Relaxed structures: AgGaO2

Films of AgGaO2 with (010) faces were cut to different thicknesses. Each has the bulk's composition, and bare surfaces. The in-plane lattice was held at the bulk's, and all atoms relaxed.

The (010) surface of AgGaO2 (Pna21), 3.5 Å film, relaxed in HSE06:
8
Lattice="5.5131 0 0 0 5.605 0 0 0 15.2237" pbc="T T F"
O 2.083 3.558 6.248
Ga 2.826 4.925 7.07
O 4.574 5.28 7.057
Ag 0.274 3.202 7.347
Ag 3.031 2.403 7.877
O 1.817 0.325 8.167
Ga 0.07 0.68 8.153
O 4.839 2.047 8.976

The (010) surface of AgGaO2 (Pna21), 3.5 Å film, relaxed in PBEsol:
8
Lattice="5.5583 0 0 0 5.4509 0 0 0 15.2237" pbc="T T F"
O 2.027 3.458 6.253
O 4.629 5.144 6.971
Ga 2.873 4.782 7.115
Ag 0.307 3.118 7.433
Ag 3.086 2.333 7.79
Ga 0.094 0.669 8.109
O 1.85 0.307 8.253
O 4.807 1.993 8.971

The (010) surface of AgGaO2 (Pna21), 3.5 Å film, relaxed in r2SCAN:
8
Lattice="5.5059 0 0 0 5.5284 0 0 0 15.2237" pbc="T T F"
O 2.038 3.52 6.225
O 4.585 5.228 7.01
Ga 2.839 4.85 7.079
Ag 0.282 3.154 7.397
Ag 3.035 2.374 7.827
Ga 0.087 0.679 8.144
O 1.832 0.301 8.214
O 4.791 2.009 8.999

The (010) surface of AgGaO2 (Pna21), 7.1 Å film, relaxed in HSE06:
16
Lattice="5.5131 0 0 0 5.605 0 0 0 18.7673" pbc="T T F"
O 2.262 3.495 6.314
Ag 0.074 3.291 6.639
O 4.572 5.421 7.041
Ga 2.85 4.946 7.1
O 1.837 0.296 8.247
Ag 2.826 2.428 8.233
Ga 0.01 0.39 8.508
O 5.081 2.153 8.799
O 5.081 4.956 9.968
Ga 0.01 3.192 10.26
O 1.837 3.099 10.52
Ag 2.826 5.231 10.534
Ga 2.85 2.144 11.667
O 4.572 2.618 11.726
Ag 0.074 0.489 12.128
O 2.262 0.692 12.453

The (010) surface of AgGaO2 (Pna21), 7.1 Å film, relaxed in PBEsol:
16
Lattice="5.5583 0 0 0 5.4509 0 0 0 18.7673" pbc="T T F"
O 2.195 3.476 6.171
O 4.615 5.261 6.981
Ag 0.349 3.079 7.098
Ga 2.884 4.824 7.084
Ag 2.803 2.437 8.236
O 1.849 0.304 8.296
Ga 5.557 0.341 8.451
O 4.98 2.083 8.829
O 4.98 4.808 9.938
Ga 5.557 3.066 10.316
O 1.849 3.03 10.471
Ag 2.803 5.162 10.531
Ag 0.349 0.353 11.669
Ga 2.884 2.098 11.684
O 4.615 2.536 11.787
O 2.195 0.75 12.596

The (010) surface of AgGaO2 (Pna21), 7.1 Å film, relaxed in r2SCAN:
16
Lattice="5.5059 0 0 0 5.5284 0 0 0 18.7673" pbc="T T F"
O 2.242 3.449 6.275
Ag 0.113 3.182 6.838
O 4.585 5.38 6.977
Ga 2.867 4.887 7.072
O 1.853 0.299 8.254
Ag 2.786 2.47 8.257
Ga 0.018 0.358 8.469
O 5.025 2.088 8.852
O 5.025 4.852 9.915
Ga 0.018 3.122 10.298
O 1.853 3.063 10.513
Ag 2.786 5.234 10.51
Ga 2.867 2.123 11.695
O 4.585 2.616 11.79
Ag 0.113 0.418 11.929
O 2.242 0.685 12.492

The (010) surface of AgGaO2 (Pna21), 10.6 Å film, relaxed in HSE06:
24
Lattice="5.5131 0 0 0 5.605 0 0 0 22.311" pbc="T T F"
O 2.307 3.384 6.349
Ag 0.108 3.232 6.639
O 4.579 5.36 7.009
Ga 2.859 4.883 7.064
O 1.828 0.268 8.171
Ag 2.756 2.46 8.407
Ga 0.004 0.352 8.466
O 5.084 2.106 8.798
O 5.113 4.907 9.941
Ga 0.026 3.132 10.259
Ag 2.76 5.252 10.311
O 1.846 3.001 10.553
O 4.603 2.604 11.758
Ag 0.003 0.353 12
Ga 2.782 2.473 12.052
O 2.356 0.698 12.37
O 2.327 3.499 13.513
Ga 2.76 5.253 13.845
Ag 0 3.145 13.904
O 4.585 5.337 14.14
Ga 0.102 0.722 15.247
O 1.822 0.245 15.302
Ag 2.865 2.373 15.672
O 5.064 2.221 15.962

The (010) surface of AgGaO2 (Pna21), 10.6 Å film, relaxed in PBEsol:
24
Lattice="5.5583 0 0 0 5.4509 0 0 0 22.311" pbc="T T F"
O 2.181 3.616 6.16
Ag 0.374 3.201 7.14
Ga 2.888 4.95 7.077
O 4.63 5.357 7.052
O 1.844 0.502 8.231
Ag 2.805 2.616 8.29
Ga 0.004 0.462 8.521
O 4.964 2.21 8.845
Ag 2.852 4.968 10.102
O 5.189 4.966 10.084
Ga 5.541 3.163 10.344
O 1.798 2.885 10.517
O 4.577 2.566 11.794
Ga 2.762 2.288 11.967
Ag 0.073 0.483 12.209
O 2.41 0.485 12.227
O 2.185 3.241 13.466
Ga 2.783 4.989 13.79
Ag 0.026 2.835 14.021
O 4.623 4.948 14.08
Ga 0.109 0.5 15.234
Ag 3.153 2.25 15.171
O 1.85 0.094 15.259
O 4.96 1.834 16.151

The (010) surface of AgGaO2 (Pna21), 10.6 Å film, relaxed in r2SCAN:
24
Lattice="5.5059 0 0 0 5.5284 0 0 0 22.311" pbc="T T F"
O 2.295 3.432 6.27
Ag 0.155 3.209 6.823
Ga 2.863 4.906 7.043
O 4.589 5.368 7.002
O 1.83 0.378 8.158
Ag 2.704 2.58 8.356
Ga 0.006 0.401 8.476
O 4.995 2.13 8.836
O 5.149 4.908 9.98
Ag 2.78 5.169 10.225
Ga 0.023 3.125 10.288
O 1.843 2.92 10.523
O 4.596 2.608 11.788
Ga 2.776 2.404 12.023
Ag 0.027 0.36 12.086
O 2.396 0.62 12.331
O 2.242 3.399 13.475
Ga 2.759 5.127 13.835
Ag 5.457 2.948 13.955
O 4.583 5.15 14.153
O 1.836 0.16 15.309
Ga 0.11 0.622 15.268
Ag 2.908 2.32 15.488
O 5.048 2.097 16.041

The (010) surface of AgGaO2 (Pna21), 14.2 Å film, relaxed in HSE06:
32
Lattice="5.5131 0 0 0 5.605 0 0 0 25.8547" pbc="T T F"
O 2.323 3.411 6.332
Ag 0.122 3.266 6.622
Ga 2.864 4.914 7.047
O 4.585 5.39 6.994
O 1.832 0.293 8.158
Ag 2.746 2.489 8.389
Ga 0.007 0.381 8.453
O 5.086 2.138 8.772
O 5.118 4.941 9.931
Ga 0.023 3.16 10.235
Ag 2.766 5.278 10.299
O 1.842 3.026 10.534
O 4.596 2.616 11.724
Ag 5.503 0.326 12.038
Ga 2.78 2.488 12.022
O 2.349 0.722 12.362
O 2.349 3.524 13.493
Ag 5.503 3.129 13.817
Ga 2.78 5.291 13.832
O 4.596 5.419 14.131
O 1.842 0.224 15.321
Ga 0.023 0.358 15.619
Ag 2.766 2.476 15.556
O 5.118 2.138 15.923
O 5.086 4.94 17.083
Ga 0.007 3.184 17.402
Ag 2.746 5.292 17.465
O 1.832 3.096 17.697
Ga 2.864 2.111 18.808
O 4.585 2.587 18.861
Ag 0.122 0.464 19.232
O 2.323 0.608 19.523

The (010) surface of AgGaO2 (Pna21), 14.2 Å film, relaxed in PBEsol:
32
Lattice="5.5583 0 0 0 5.4509 0 0 0 25.8547" pbc="T T F"
O 2.065 3.72 5.969
Ga 2.879 4.863 7.029
O 4.623 5.236 7.051
Ag 0.54 3.094 7.153
O 1.867 0.425 8.232
Ag 2.841 2.535 8.429
Ga 0.02 0.368 8.48
O 5.031 2.157 8.766
O 5.175 4.894 10.049
Ag 2.839 4.944 10.126
Ga 5.538 3.094 10.31
O 1.783 2.864 10.595
O 4.554 2.447 11.721
Ga 2.743 2.25 12.043
Ag 0.041 0.268 12.196
O 2.366 0.448 12.246
O 2.366 3.173 13.608
Ag 0.041 2.994 13.659
Ga 2.743 4.976 13.812
O 4.554 5.173 14.134
O 1.783 0.138 15.26
Ga 5.538 0.369 15.545
Ag 2.839 2.218 15.729
O 5.175 2.169 15.806
O 5.031 4.882 17.088
Ga 0.02 3.094 17.375
Ag 2.841 5.261 17.426
O 1.867 3.15 17.623
Ag 0.54 0.368 18.702
Ga 2.879 2.137 18.826
O 4.623 2.51 18.804
O 2.065 0.994 19.885

The (010) surface of AgGaO2 (Pna21), 14.2 Å film, relaxed in r2SCAN:
32
Lattice="5.5059 0 0 0 5.5284 0 0 0 25.8547" pbc="T T F"
O 2.33 3.375 6.284
Ag 0.165 3.198 6.757
Ga 2.878 4.87 7.03
O 4.6 5.345 6.961
O 1.842 0.346 8.136
Ga 0.016 0.382 8.435
Ag 2.706 2.553 8.393
O 5.023 2.116 8.787
O 5.13 4.889 9.931
Ag 2.776 5.198 10.235
Ga 0.013 3.109 10.252
O 1.83 2.952 10.539
O 4.578 2.572 11.736
Ga 2.765 2.411 12.027
Ag 5.491 0.272 12.051
O 2.339 0.64 12.331
O 2.339 3.404 13.524
Ag 5.491 3.036 13.804
Ga 2.765 5.175 13.827
O 4.578 5.336 14.119
O 1.83 0.188 15.315
Ga 0.013 0.345 15.603
Ag 2.776 2.434 15.619
O 5.13 2.124 15.924
O 5.023 4.88 17.068
Ga 0.016 3.147 17.42
Ag 2.706 5.317 17.462
O 1.842 3.111 17.719
Ga 2.878 2.106 18.825
O 4.6 2.581 18.893
Ag 0.165 0.434 19.098
O 2.33 0.61 19.571
